Relaxed structures: MnSnS3

In MnSnS3, every Mn atom was replaced by Mg, Fe or Ni. Each began in the structure of MnSnS3, and the atoms and the lattice relaxed within its symmetry.

MgSnS3 (R3m), held on the lattice of MnSnS3, relaxed in rev-vdW-DF2 (VASP):
{"group": "R3m", "cell": {"a": 3.541, "c": 27.712}, "sites": [["Mg", "3a", 0, 0, 0.4037], ["S", "3a", 0, 0, 0.2154], ["S", "3a", 0, 0, 0.7806], ["S", "3a", 0, 0, 0.9975], ["Sn", "3a", 0, 0, 0.6029]]}
